BiGaAlAs3 (C2221)

This crystal was modelled from InGaAlAs3 (C2221; itself made from AlAs by substitution) by replacing In by Bi.

Our DFT code relaxed the cell in r2SCAN, with our DFT code's soft PAW datasets, plane waves to 500 eV, Gaussian smearing of 0.1 eV. A copy was also relaxed with the hybrid HSE06 (our DFT code), PBEsol (our DFT code) and the machine-learned potential MACE-MPA-0.

Computing times, on virtual CPUs of a shared Intel Xeon server
Method | k-points | One run
r2SCAN (our DFT code) | 6×6×6 | 2.1 min on 8 CPUs
r2SCAN (VASP) | 6×6×6 | not given
PBEsol (our DFT code) | 6×6×6 | 4.9 min on 8 CPUs
HSE06 (our DFT code) | 6×6×6 | 5.2 min on 16 CPUs
MACE-MPA-0 | n/a | 1.1 s on 1 CPU
One run is the wall time to compute the 12-atom cell from scratch, at fixed geometry with those k-points, plus any analysis of its bands, orbitals and charges, which differs between methods.

A machine-learned potential finds that this structure, once disturbed, distorts and gains at least 37 meV per atom. HSE06 tends to make a metal's bands too wide and its moments too large, so a GGA is often nearer to measurement. The density of states is a broadened average over interpolated bands, and can be 20% or more from the value at the Fermi level itself.

data_BiGaAlAs3
_symmetry_space_group_name_H-M 'C2221'
_symmetry_Int_Tables_number 20
_cell_length_a 6.11
_cell_length_b 17.605
_cell_length_c 5.987
_cell_angle_alpha 90
_cell_angle_beta 90
_cell_angle_gamma 90
loop_
_atom_site_label
_atom_site_fract_x
_atom_site_fract_y
_atom_site_fract_z
Al1 0 0.2526 0.25
Ga1 0 0.5871 0.25
As1 0.2757 0.1774 0.0351
As2 0.6982 0 0
Bi1 0 0.0885 0.75

At 0 K, MACE-MPA-0 finds almost no stiffness against one strain.

Formation energy (eV/atom): r2SCAN gives −0.178, HSE06 gives −0.166, PBEsol gives −0.065, MACE-MPA-0 gives −0.139
Volume per atom (Å³): r2SCAN gives 26.83, HSE06 gives 26.91, PBEsol gives 26.54, MACE-MPA-0 gives 27.33
Density of states within 0.4 eV of E_F (states/eV per atom): r2SCAN gives 0.16, HSE06 gives 0.11, PBEsol gives 0.23

It has no band gap in r2SCAN. It has none in HSE06 either. mBEEF in the program VASP has no result, as its relaxation didn't settle in 14 steps.